Relaxed structures: LiGaTe2

In LiGaTe2, every Ga atom was replaced by Al or In. Each began in the structure of LiGaTe2, and the atoms and the lattice relaxed within its symmetry.

LiInTe2 (I-42d), held on the lattice of LiGaTe2, relaxed in PBEsol (VASP):
{"group": "I-42d", "cell": {"a": 6.319, "c": 11.764}, "sites": [["In", "4a", 0, 0, 0], ["Li", "4b", 0, 0, 0.5], ["Te", "8d", 0.2314, 0.75, 0.625]]}
